Relaxed structures: LiSrP

In LiSrP, a fraction x of the Sr atoms was replaced by Ba. Every composition used one cell of 9 atoms with 3 of these sites, and the atoms and the lattice relaxed.

LiSrP (P-6m2), relaxed in GAM (VASP):
{"group": "P-6m2", "cell": {"a": 4.306, "c": 4.292}, "sites": [["Li", "1a", 0, 0, 0], ["P", "1e", "2/3", "1/3", 0], ["Sr", "1d", "1/3", "2/3", 0.5]]}

Li3BaSr2P3 (R32), relaxed in PBEsol (our DFT code):
{"group": "R32", "cell": {"a": 7.43, "c": 12.822}, "sites": [["Ba", "3a", 0, 0, 0], ["Li", "9e", 0, 0.6651, 0.5], ["P", "9e", 0, 0.3285, 0.5], ["Sr", "6c", 0, 0, 0.3352]]}

Li3BaSr2P3 (R32), relaxed in GAM (VASP):
{"group": "R32", "cell": {"a": 7.55, "c": 13.165}, "sites": [["Ba", "3a", 0, 0, 0], ["Li", "9e", 0, 0.6654, 0.5], ["P", "9e", 0, 0.328, 0.5], ["Sr", "6c", 0, 0, 0.3365]]}

Li3Ba2SrP3 (R32), relaxed in PBEsol (our DFT code):
{"group": "R32", "cell": {"a": 7.499, "c": 13.066}, "sites": [["Ba", "6c", 0, 0, 0.1678], ["Li", "9d", 0, 0.6677, 0], ["P", "9d", 0, 0.3374, 0], ["Sr", "3b", 0, 0, 0.5]]}

Li3Ba2SrP3 (R32), relaxed in GAM (VASP):
{"group": "R32", "cell": {"a": 7.628, "c": 13.424}, "sites": [["Ba", "6c", 0, 0, 0.3319], ["Li", "9e", 0, 0.6666, 0.5], ["P", "9e", 0, 0.3375, 0.5], ["Sr", "3a", 0, 0, 0]]}
